Computed properties of TiNbMo2 (P4mm)

This crystal was built from TiTaMo2 (P4mm; itself made from Ti by substitution) by replacing Ta by Nb.

We optimised the atoms and lattice with plane-wave PBEsol, keeping the symmetry. For comparison we relaxed it with the machine-learned potential PET-MAD-S 1.6.

Computing times, on virtual CPUs of a shared Intel Xeon (Granite Rapids) server
Method | k-points | One run
PBEsol | 12×12×6 | 44 s on 1 CPU
r2SCAN | 12×12×6 | 68 s on 1 CPU
PET-MAD-S 1.6 | n/a | under 1 s on 1 CPU
One run is the wall time to compute the 4-atom cell from scratch, at fixed geometry with those k-points, plus any analysis of its bands, orbitals and charges, which differs between methods.

The plasma energy is the unscreened one, from the bands' slopes on the Fermi surface, which was sampled on a fine grid of its own, and not on the k-mesh. It is not the plasmon's energy, which is shifted by transitions between bands. Among metals that have been measured, Drude fits to optical data mostly come within 10% of such values for simple and noble metals. They are up to about 40% lower for transition metals and their compounds, and lower still for strongly correlated ones. The mean over directions is a root mean square. The resistivity is only the part that phonons cause in a perfect, ordered crystal, by the Boltzmann equation with harmonic phonons and no thermal expansion. In tests, half of 39 compounds measured 1.2 to 2 times PBEsol's, in part from their defects. A third measured more, carbides often several times as much, and a few somewhat less. The mean over directions is the inverse of the mean conductivity, and is near a polycrystal's value.

Method | Formation energy (eV/atom) | Volume per atom (Å³) | Resistivity from phonons at 300 K (mean over directions), in μΩ cm | Drude plasma energy (mean over directions), in eV
PBEsol | −0.079 | 15.90 | 13.9 | 6.74
PET-MAD-S 1.6 | −0.092 | 16.55 | n/a | n/a

It has no band gap in PBEsol, and the states at the Fermi level are mainly Mo d, Ti d and Nb d.

At 0 K, PBEsol finds no imaginary vibration in a supercell of 72 atoms.

The crystal is tetragonal (P4mm). Its primitive cell in POSCAR format:
TiNbMo2
1.0
3.1408 0 0
0 3.1408 0
0 0 6.449
Ti Mo Nb
1 2 1
Direct
0.5 0.5 0.742
0 0 0.4928
0.5 0.5 0.2592
0 0 0.006